Relaxed structures: CdF2

Hydrostatic pressure was applied to CdF2. The atoms and the lattice relaxed at each pressure.

CdF2 (Fm-3m), at 2.5 GPa, relaxed in PBEsol (VASP):
{"group": "Fm-3m", "cell": {"a": 5.358}, "sites": [["Cd", "4a", 0, 0, 0], ["F", "8c", 0.25, 0.25, 0.25]]}

CdF2 (Fm-3m), at 2.5 GPa, relaxed in LDA (ABINIT):
{"group": "Fm-3m", "cell": {"a": 5.264}, "sites": [["Cd", "4a", 0, 0, 0], ["F", "8c", 0.25, 0.25, 0.25]]}

CdF2 (Fm-3m), at 2.5 GPa, relaxed in WC (SIESTA):
{"group": "Fm-3m", "cell": {"a": 5.356}, "sites": [["Cd", "4a", 0, 0, 0], ["F", "8c", 0.25, 0.25, 0.25]]}

CdF2 (Fm-3m), at 5 GPa, relaxed in PBEsol (VASP):
{"group": "Fm-3m", "cell": {"a": 5.322}, "sites": [["Cd", "4a", 0, 0, 0], ["F", "8c", 0.25, 0.25, 0.25]]}

CdF2 (Fm-3m), at 5 GPa, relaxed in LDA (ABINIT):
{"group": "Fm-3m", "cell": {"a": 5.234}, "sites": [["Cd", "4a", 0, 0, 0], ["F", "8c", 0.25, 0.25, 0.25]]}

CdF2 (Fm-3m), at 5 GPa, relaxed in WC (SIESTA):
{"group": "Fm-3m", "cell": {"a": 5.329}, "sites": [["Cd", "4a", 0, 0, 0], ["F", "8c", 0.25, 0.25, 0.25]]}

CdF2 (Fm-3m), at 10 GPa, relaxed in PBEsol (VASP):
{"group": "Fm-3m", "cell": {"a": 5.262}, "sites": [["Cd", "4a", 0, 0, 0], ["F", "8c", 0.25, 0.25, 0.25]]}

CdF2 (Fm-3m), at 10 GPa, relaxed in LDA (ABINIT):
{"group": "Fm-3m", "cell": {"a": 5.181}, "sites": [["Cd", "4a", 0, 0, 0], ["F", "8c", 0.25, 0.25, 0.25]]}

CdF2 (Fm-3m), at 10 GPa, relaxed in WC (SIESTA):
{"group": "Fm-3m", "cell": {"a": 5.264}, "sites": [["Cd", "4a", 0, 0, 0], ["F", "8c", 0.25, 0.25, 0.25]]}
